Relaxed structures: Al2B3As3Sb2

In Al2B3As3Sb2, every Al atom was replaced by Ga or In. Each began in the structure of Al2B3As3Sb2, and the atoms and the lattice relaxed within its symmetry.

Ga2B3As3Sb2 (Imm2), relaxed in PBEsol (VASP):
{"group": "Imm2", "cell": {"a": 3.654, "b": 3.756, "c": 27.326}, "sites": [["As", "2b", 0, 0.5, 0.1967], ["As", "2b", 0, 0.5, 0.4056], ["As", "2b", 0, 0.5, 0.6147], ["B", "2a", 0, 0, 0.1562], ["B", "2a", 0, 0, 0.7383], ["B", "2a", 0, 0, 0.9475], ["Ga", "2a", 0, 0, 0.3509], ["Ga", "2a", 0, 0, 0.5603], ["Sb", "2b", 0, 0.5, 0.7852], ["Sb", "2b", 0, 0.5, 0.9946]]}

In2B3As3Sb2 (Imm2), unstable to distortion according to a learned potential, relaxed in PBEsol (VASP):
{"group": "Imm2", "cell": {"a": 3.383, "b": 3.86, "c": 31.485}, "sites": [["As", "2b", 0, 0.5, 0.1954], ["As", "2b", 0, 0.5, 0.4103], ["As", "2b", 0, 0.5, 0.6233], ["B", "2a", 0, 0, 0.1603], ["B", "2a", 0, 0, 0.733], ["B", "2a", 0, 0, 0.9468], ["In", "2a", 0, 0, 0.3527], ["In", "2a", 0, 0, 0.5671], ["Sb", "2b", 0, 0.5, 0.773], ["Sb", "2b", 0, 0.5, 0.9881]]}

Ga2B3As3Sb2 (Imm2), held on the lattice of Al2B3As3Sb2, relaxed in r2SCAN (VASP):
{"group": "Imm2", "cell": {"a": 3.709, "b": 3.759, "c": 27.562}, "sites": [["As", "2a", 0, 0, 0.1971], ["As", "2a", 0, 0, 0.4053], ["As", "2a", 0, 0, 0.6139], ["B", "2b", 0, 0.5, 0.1556], ["B", "2b", 0, 0.5, 0.739], ["B", "2b", 0, 0.5, 0.9474], ["Ga", "2b", 0, 0.5, 0.3506], ["Ga", "2b", 0, 0.5, 0.5592], ["Sb", "2a", 0, 0, 0.7867], ["Sb", "2a", 0, 0, 0.9952]]}

Ga2B3As3Sb2 (Imm2), held on the lattice of Al2B3As3Sb2, relaxed in PBEsol (VASP):
{"group": "Imm2", "cell": {"a": 3.592, "b": 3.766, "c": 27.889}, "sites": [["As", "2b", 0, 0.5, 0.1964], ["As", "2b", 0, 0.5, 0.4059], ["As", "2b", 0, 0.5, 0.615], ["B", "2a", 0, 0, 0.1564], ["B", "2a", 0, 0, 0.7382], ["B", "2a", 0, 0, 0.9474], ["Ga", "2a", 0, 0, 0.3515], ["Ga", "2a", 0, 0, 0.5611], ["Sb", "2b", 0, 0.5, 0.7843], ["Sb", "2b", 0, 0.5, 0.9937]]}
